Relaxed structures: ZrSiC2

Hydrostatic pressure was applied to ZrSiC2. The atoms and the lattice relaxed at each pressure.

ZrSiC2 (Cm), at 1.5 GPa, relaxed in PBE (GPAW):
{"group": "Cm", "cell": {"a": 27.124, "b": 3.239, "c": 5.544, "beta": 90.24}, "sites": [["C", "2a", 0.0082, 0, 0.0568], ["C", "2a", 0.0101, 0.5, 0.562], ["C", "2a", 0.101, 0, 0.3879], ["C", "2a", 0.1191, 0.5, 0.9009], ["C", "2a", 0.2033, 0, 0.5582], ["C", "2a", 0.2118, 0.5, 0.0289], ["C", "2a", 0.2982, 0.5, 0.3928], ["C", "2a", 0.3008, 0, 0.8873], ["C", "2a", 0.396, 0, 0.229], ["C", "2a", 0.3975, 0.5, 0.7255], ["Si", "2a", 0.182, 0.5, 0.7236], ["Si", "2a", 0.273, 0, 0.5553], ["Si", "2a", 0.278, 0.5, 0.0549], ["Si", "2a", 0.3673, 0.5, 0.3958], ["Si", "2a", 0.3686, 0, 0.8911], ["Zr", "2a", 0.0644, 0.5, 0.2152], ["Zr", "2a", 0.0698, 0, 0.7258], ["Zr", "2a", 0.1685, 0, 0.1742], ["Zr", "2a", 0.4662, 0, 0.89], ["Zr", "2a", 0.4663, 0.5, 0.395]]}

ZrSiC2 (Cm), at 3 GPa, relaxed in PBE (GPAW):
{"group": "Cm", "cell": {"a": 27.06, "b": 3.23, "c": 5.528, "beta": 90.3}, "sites": [["C", "2a", 0.0083, 0, 0.0575], ["C", "2a", 0.0102, 0.5, 0.5625], ["C", "2a", 0.1012, 0, 0.3891], ["C", "2a", 0.1191, 0.5, 0.9015], ["C", "2a", 0.2032, 0, 0.5571], ["C", "2a", 0.2118, 0.5, 0.0276], ["C", "2a", 0.2982, 0.5, 0.3926], ["C", "2a", 0.3008, 0, 0.8869], ["C", "2a", 0.3961, 0, 0.2292], ["C", "2a", 0.3975, 0.5, 0.7257], ["Si", "2a", 0.1818, 0.5, 0.7222], ["Si", "2a", 0.2729, 0, 0.5549], ["Si", "2a", 0.2781, 0.5, 0.0545], ["Si", "2a", 0.3672, 0.5, 0.3959], ["Si", "2a", 0.3686, 0, 0.8912], ["Zr", "2a", 0.0644, 0.5, 0.2161], ["Zr", "2a", 0.0697, 0, 0.7267], ["Zr", "2a", 0.1685, 0, 0.1731], ["Zr", "2a", 0.4661, 0.5, 0.3953], ["Zr", "2a", 0.4661, 0, 0.8904]]}

ZrSiC2 (Cm), at 6 GPa, relaxed in PBE (GPAW):
{"group": "Cm", "cell": {"a": 26.937, "b": 3.213, "c": 5.498, "beta": 90.41}, "sites": [["C", "2a", 0.1024, 0, 0.2737], ["C", "2a", 0.1039, 0.5, 0.7703], ["C", "2a", 0.1992, 0.5, 0.1138], ["C", "2a", 0.2019, 0, 0.6077], ["C", "2a", 0.2881, 0, 0.9749], ["C", "2a", 0.2969, 0.5, 0.4448], ["C", "2a", 0.3807, 0, 0.0976], ["C", "2a", 0.3983, 0.5, 0.6086], ["C", "2a", 0.4896, 0, 0.4364], ["C", "2a", 0.4916, 0.5, 0.9412], ["Si", "2a", 0.1314, 0.5, 0.1087], ["Si", "2a", 0.1328, 0, 0.6038], ["Si", "2a", 0.2219, 0, 0.9464], ["Si", "2a", 0.2272, 0.5, 0.4459], ["Si", "2a", 0.3185, 0, 0.2806], ["Zr", "2a", 0.034, 0.5, 0.1088], ["Zr", "2a", 0.0341, 0, 0.6041], ["Zr", "2a", 0.3315, 0.5, 0.8289], ["Zr", "2a", 0.4306, 0.5, 0.2715], ["Zr", "2a", 0.4355, 0, 0.7821]]}
